Monoclinic Ti5MoC6 from first principles

This crystal was modelled from Ti5VC6 (C2/m; itself made from TiC by substitution) by replacing V by Mo.

Method
GPAW relaxed the cell in PBEsol, with GPAW's PBE PAW data sets, plane waves to 550 eV, Gaussian smearing of 0.1 eV. A copy was also relaxed with the machine-learned potential PET-OMat-S and r2SCAN (VASP).

Computing times, on virtual CPUs of a shared server
Method | k-points | One run
PBEsol (GPAW) | 7×7×6 | 2.8 min on 6 CPUs
r2SCAN (VASP) | 7×7×6 | not given
PET-OMat-S | n/a | under 1 s on 1 CPU
One run is the wall time to compute the 12-atom cell from scratch, at fixed geometry with those k-points, plus any analysis of its bands, orbitals and charges, which differs between methods.

The density of states is a broadened average over interpolated bands, and can be 20% or more from the value at the Fermi level itself. The formation energy's elemental references include diamond-cubic C.

Properties
Property | PBEsol | PET-OMat-S | r2SCAN
Formation energy (eV/atom) | −0.806 | −0.775 | −0.904
Volume per atom (Å³) | 9.91 | 10.17 | 10.14
Bulk modulus (GPa) | n/a | 265 | n/a
Density of states within 0.4 eV of E_F (states/eV per atom) | 0.28 | n/a | 0.27
Highest phonon at Γ (cm⁻¹) | n/a | 711 | n/a

It has no band gap in PBEsol, and the states at the Fermi level are mainly Ti d and Mo d.

Stability
At 0 K, local-orbital PBE in the program SIESTA finds no imaginary vibration at the zone centre.

Structure
data_Ti5MoC6
_symmetry_space_group_name_H-M 'C2/m'
_symmetry_Int_Tables_number 12
_cell_length_a 5.26
_cell_length_b 9.114
_cell_length_c 5.262
_cell_angle_alpha 90
_cell_angle_beta 109.46
_cell_angle_gamma 90
loop_
_atom_site_label
_atom_site_fract_x
_atom_site_fract_y
_atom_site_fract_z
C1 0.2504 0 0.2496
C2 0.2497 0.3329 0.2507
Ti1 0 0.1679 0
Ti2 0 0.5 0
Ti3 0 0.3335 0.5
Mo1 0 0 0.5